Relaxed structures: WO3

The crystal structure of WO3 was changed from P-421m to P4/nmm or P4/ncc. The composition was held, and the atoms and the lattice relaxed within each structure's symmetry.

WO3 (P4/ncc), relaxed in LDA (VASP):
{"group": "P4/ncc", "origin": 2, "cell": {"a": 5.198, "c": 7.77}, "sites": [["O", "4c", 0.25, 0.25, 0.491], ["O", "8f", 0.0536, 0.5536, 0.25], ["W", "4c", 0.25, 0.25, 0.2185]]}
